Relaxed structures: Sc2Ni2BiSb

In Sc2Ni2BiSb, one Ni atom in 8 (next to 1 Bi, 3 Sb and 4 Sc) was replaced by Co, Cu or Pt. All runs used one cell of 24 atoms, in which the atoms and the lattice relaxed.

Sc2Ni2BiSb (R3m), relaxed in PBEsol (VASP):
{"group": "R3m", "cell": {"a": 4.311, "c": 21.162}, "sites": [["Bi", "3a", 0, 0, 0.9999], ["Ni", "3a", 0, 0, 0.3774], ["Ni", "3a", 0, 0, 0.8729], ["Sb", "3a", 0, 0, 0.5], ["Sc", "3a", 0, 0, 0.2485], ["Sc", "3a", 0, 0, 0.7513]]}

Co substituting for Ni (next to 1 Bi, 3 Sb and 4 Sc) in Sc2Ni2BiSb (R3m), 1 in 8, relaxed in r2SCAN (VASP):
{"group": "R3m", "cell": {"a": 8.681, "c": 21.377}, "sites": [["Bi", "3a", 0, 0, 0.0011], ["Bi", "9b", 0.0006, 0.5003, 0.0004], ["Co", "3a", 0, 0, 0.1271], ["Ni", "3a", 0, 0, 0.6225], ["Ni", "9b", 0.0012, 0.5006, 0.6221], ["Ni", "9b", 0.1672, 0.3344, 0.4607], ["Sb", "3a", 0, 0, 0.5001], ["Sb", "9b", 0.168, 0.3359, 0.8333], ["Sc", "3a", 0, 0, 0.2468], ["Sc", "3a", 0, 0, 0.7519], ["Sc", "9b", 0.0037, 0.5019, 0.7521], ["Sc", "9b", 0.1671, 0.3343, 0.5816]]}

Co substituting for Ni (next to 1 Bi, 3 Sb and 4 Sc) in Sc2Ni2BiSb (R3m), 1 in 8, relaxed in PBEsol (VASP):
{"group": "R3m", "cell": {"a": 8.614, "c": 21.194}, "sites": [["Bi", "3a", 0, 0, 0.5011], ["Bi", "9b", 0.0005, 0.5003, 0.5004], ["Co", "3a", 0, 0, 0.6271], ["Ni", "3a", 0, 0, 0.1226], ["Ni", "9b", 0.0011, 0.5006, 0.1223], ["Ni", "9b", 0.1672, 0.3343, 0.9606], ["Sb", "3a", 0, 0, 0], ["Sb", "9b", 0.168, 0.3359, 0.3331], ["Sc", "3a", 0, 0, 0.2519], ["Sc", "3a", 0, 0, 0.747], ["Sc", "9b", 0.0033, 0.5017, 0.2521], ["Sc", "9b", 0.1671, 0.3343, 0.0816]]}

Cu substituting for Ni (next to 1 Bi, 3 Sb and 4 Sc) in Sc2Ni2BiSb (R3m), 1 in 8, relaxed in r2SCAN (VASP):
{"group": "R3m", "cell": {"a": 8.713, "c": 21.377}, "sites": [["Bi", "3a", 0, 0, 0.4988], ["Bi", "9b", 0.1674, 0.3348, 0.8333], ["Cu", "3a", 0, 0, 0.6268], ["Ni", "3a", 0, 0, 0.1223], ["Ni", "9b", 0.0008, 0.5004, 0.6271], ["Ni", "9b", 0.1672, 0.3345, 0.456], ["Sb", "3a", 0, 0, 0.0005], ["Sb", "9b", 0.0039, 0.5019, 0.0006], ["Sc", "3a", 0, 0, 0.2511], ["Sc", "3a", 0, 0, 0.7512], ["Sc", "9b", 0.0012, 0.5006, 0.7488], ["Sc", "9b", 0.17, 0.34, 0.584]]}

Cu substituting for Ni (next to 1 Bi, 3 Sb and 4 Sc) in Sc2Ni2BiSb (R3m), 1 in 8, relaxed in PBEsol (VASP):
{"group": "R3m", "cell": {"a": 8.642, "c": 21.205}, "sites": [["Bi", "3a", 0, 0, 0.5013], ["Bi", "9b", 0.0013, 0.5006, 0.5], ["Cu", "3a", 0, 0, 0.3732], ["Ni", "3a", 0, 0, 0.8775], ["Ni", "9b", 0.001, 0.5005, 0.8773], ["Ni", "9b", 0.167, 0.3341, 0.7063], ["Sb", "3a", 0, 0, 0.9996], ["Sb", "9b", 0.1688, 0.3375, 0.3327], ["Sc", "3a", 0, 0, 0.2489], ["Sc", "3a", 0, 0, 0.7489], ["Sc", "9b", 0.0061, 0.5031, 0.7493], ["Sc", "9b", 0.1674, 0.3347, 0.5845]]}

Pt substituting for Ni (next to 1 Bi, 3 Sb and 4 Sc) in Sc2Ni2BiSb (R3m), 1 in 8, relaxed in r2SCAN (VASP):
{"group": "R3m", "cell": {"a": 8.745, "c": 21.467}, "sites": [["Bi", "3a", 0, 0, 0.5038], ["Bi", "9b", 0.001, 0.5005, 0.5], ["Ni", "3a", 0, 0, 0.8777], ["Ni", "9b", 0.0002, 0.5001, 0.3727], ["Ni", "9b", 0.0003, 0.5001, 0.8775], ["Pt", "3a", 0, 0, 0.3729], ["Sb", "3a", 0, 0, 0.9997], ["Sb", "9b", 0.171, 0.342, 0.3321], ["Sc", "3a", 0, 0, 0.2487], ["Sc", "3a", 0, 0, 0.749], ["Sc", "9b", 0.005, 0.5025, 0.7492], ["Sc", "9b", 0.1676, 0.3352, 0.5846]]}

Pt substituting for Ni (next to 1 Bi, 3 Sb and 4 Sc) in Sc2Ni2BiSb (R3m), 1 in 8, relaxed in PBEsol (VASP):
{"group": "R3m", "cell": {"a": 8.676, "c": 21.298}, "sites": [["Bi", "3a", 0, 0, 0.5038], ["Bi", "9b", 0.0011, 0.5006, 0.4999], ["Ni", "3a", 0, 0, 0.8776], ["Ni", "9b", 0, 0.5, 0.3728], ["Ni", "9b", 0.0005, 0.5002, 0.8773], ["Pt", "3a", 0, 0, 0.373], ["Sb", "3a", 0, 0, 0.9998], ["Sb", "9b", 0.1711, 0.3422, 0.3321], ["Sc", "3a", 0, 0, 0.2486], ["Sc", "3a", 0, 0, 0.749], ["Sc", "9b", 0.0052, 0.5026, 0.7493], ["Sc", "9b", 0.1676, 0.3352, 0.5846]]}
